Crystal record: Sc8CdAg3 (C2/m)

This crystal was modelled from Sc2Zn (I4/mmm) by replacing Zn by Cd, then replacing 75% of the Cd by Ag in an ordered pattern.

Structure relaxed by r2SCAN in the program VASP. Relaxed separately: PBEsol (VASP) and the machine-learned potential MACE-MPA-0.

Computing times, on virtual CPUs of a shared Intel Xeon server
Method | k-points | One run
r2SCAN (VASP) | 5×5×5 | 5.2 min on 8 CPUs
PBEsol (VASP) | 5×5×5 | 3.7 min on 4 CPUs
r2SCAN-L (VASP) | 5×5×5 | 13 min on 8 CPUs
MACE-MPA-0 | n/a | under 1 s on 1 CPU
One run is the wall time to compute the 12-atom cell from scratch, at fixed geometry with those k-points, plus any analysis of its bands, orbitals and charges, which differs between methods.

The density of states is a broadened average over interpolated bands, and can be 20% or more from the value at the Fermi level itself.

The crystal is monoclinic (C2/m). Its primitive cell in POSCAR format:
Sc8CdAg3
1.0
-0.001 6.6606 0.0003
6.6606 -0.001 0.0003
-1.665 -1.665 -6.0264
Sc Ag Cd
8 3 1
Direct
0.3224 0.8288 0.3026
0.3241 0.3241 0.3079
0.829 0.829 0.3039
0.8288 0.3224 0.3026
0.171 0.171 0.6961
0.1712 0.6776 0.6974
0.6776 0.1712 0.6974
0.6759 0.6759 0.6921
0 0 0
0 0.5 0
0.5 0 0
0.5 0.5 0

At 0 K, MACE-MPA-0 finds no imaginary vibration at the zone centre. Its r2SCAN energy of mixing from Sc2Cd and Sc2Ag in the I4/mmm structure is +10 meV/atom.

Property | r2SCAN | PBEsol | MACE-MPA-0
Formation energy (eV/atom) | −0.150 | −0.150 | −0.157
Volume per atom (Å³) | 22.28 | 21.36 | 22.64
Bulk modulus (GPa) | n/a | n/a | 54
Density of states within 0.4 eV of E_F (states/eV per atom) | 1.38 | 1.47 | n/a

It has no band gap in r2SCAN, and the states at the Fermi level are mainly Sc d.